Trigonal FeCo3Si4 from first principles

The starting structure is that of CoSi (P2_13), with 1/4 of the Co replaced by Fe in one ordered arrangement.

Method
PBEsol: plane-wave DFT (VASP), gave the structure
SevenNet-l3i5: machine-learned potential, relaxed for itself
TPSS: meta-GGA DFT (VASP), at the PBEsol geometry
LDA: all-electron DFT (FLEUR), at the PBEsol geometry

Computing times, on virtual CPUs of a shared server
Method | k-points | One run
PBEsol (VASP) | 9×9×9 | not given
LDA (FLEUR) | 9×9×9 | 17 min on 8 CPUs
TPSS (VASP) | 9×9×9 | not given
SevenNet-l3i5 | n/a | under 1 s on 1 CPU
One run is the wall time to compute the 8-atom cell from scratch, at fixed geometry with those k-points, plus any analysis of its bands, orbitals and charges, which differs between methods.

The density of states is a broadened average over interpolated bands, and can be 20% or more from the value at the Fermi level itself. Bulk FeCo3Si4 was computed with parallel spins. At its relaxed geometry under PBEsol, the lower of two antiparallel starts ends within 15 meV per magnetic atom, so the true order is left open.

Structure
The crystal is trigonal (R3). Its primitive cell in POSCAR format:
FeCo3Si4
1.0
3.1108 1.796 2.5334
-3.1108 1.796 2.5334
0 -3.5921 2.5334
Si Fe Co
4 1 3
Direct
0.8446 0.16 0.3416
0.16 0.3416 0.8446
0.656 0.656 0.656
0.3416 0.8446 0.16
0.3575 0.3575 0.3575
0.1394 0.8556 0.6453
0.8556 0.6453 0.1394
0.6453 0.1394 0.8556

Properties
Property | Method and value
Formation energy (eV/atom) | PBEsol gives −0.701, SevenNet-l3i5 gives −0.605
Spin moment per atom (μB) | PBEsol gives 0.11, TPSS gives 0.13, LDA gives 0.05
Volume per atom (Å³) | PBEsol gives 10.62, SevenNet-l3i5 gives 10.91
Bulk modulus (GPa) | SevenNet-l3i5 gives 205
Density of states at E_F (states/eV per atom) | PBEsol gives 0.63, TPSS gives 0.55, LDA gives 0.74

It has no band gap in PBEsol, and the states at the Fermi level are mainly Co d and Fe d.

Stability
At 0 K, SevenNet-l3i5 finds no imaginary vibration in a supercell of 64 atoms.